Crystal record: Sc6AlGaO (P4/nmm)

This crystal was modelled from Sc6Ga2O (Fm-3m) by replacing 50% of the Ga by Al in an ordered pattern, then rearranging the Al and Ga atoms into a pattern of space group P4/nmm.

Structure relaxed by r2SCAN in our DFT code. Also run on that structure: the hybrid HSE06 (our DFT code). Relaxed separately: PBEsol (our DFT code).

Computing times, on virtual CPUs of a shared AMD EPYC server
Method | k-points | One run
r2SCAN (our DFT code) | 5×5×4 | 1.7 min on 1 CPU
r2SCAN (VASP) | 5×5×4 | not given
PBEsol (our DFT code) | 5×5×4 | 48 s on 1 CPU
OFR2 (VASP) | 5×5×4 | not given
SCAN (VASP) | 5×5×4 | not given
HSE06 (our DFT code) | 5×5×4 | 98 s on 8 CPUs
HSE03+SOC (our DFT code) | 5×5×4 | 4.6 min on 16 CPUs
One run is the wall time to compute the 18-atom cell from scratch, at fixed geometry with those k-points, plus any analysis of its bands, orbitals and charges, which differs between methods.

HSE06 tends to make a metal's bands too wide and its moments too large, so a GGA is often nearer to measurement. The density of states is a broadened average over interpolated bands, and can be 20% or more from the value at the Fermi level itself. The k-mesh alone can make changes of about 3% in the density of states, so its trend here is hardly resolved.

Method | Formation energy (eV/atom) | Volume per atom (Å³) | Bulk modulus (GPa) | Density of states within 0.4 eV of E_F (states/eV per atom)
r2SCAN | −1.019 | 18.84 | n/a | 0.97
HSE06 | n/a | n/a | n/a | 0.81
PBEsol | −0.989 | 18.31 | 86 | 0.96

It has no band gap in r2SCAN, and the states at the Fermi level are mainly Sc d. It has none in HSE06 or HSE03+SOC either.

At 0 K, PBEsol finds no imaginary vibration at the zone centre.

The crystal is tetragonal (P4/nmm). Its primitive cell in POSCAR format:
Sc6AlGaO
1.0
0 -4.3915 -4.3915
0 -4.3915 4.3915
-8.7931 0 0
O Sc Al Ga
2 12 2 2
Direct
0 0 0.0027
0.5 0.5 0.4973
0 0 0.7529
0.5 0.5 0.2511
0 0 0.2489
0.5 0.5 0.7471
0.2516 0.2516 0.4988
0.7516 0.7516 0.0012
0.7484 0.7484 0.4988
0.2484 0.2484 0.0012
0.2516 0.7484 0.4988
0.7516 0.2484 0.0012
0.7484 0.2516 0.4988
0.2484 0.7516 0.0012
0.5 0 0.75
0 0.5 0.75
0 0.5 0.25
0.5 0 0.25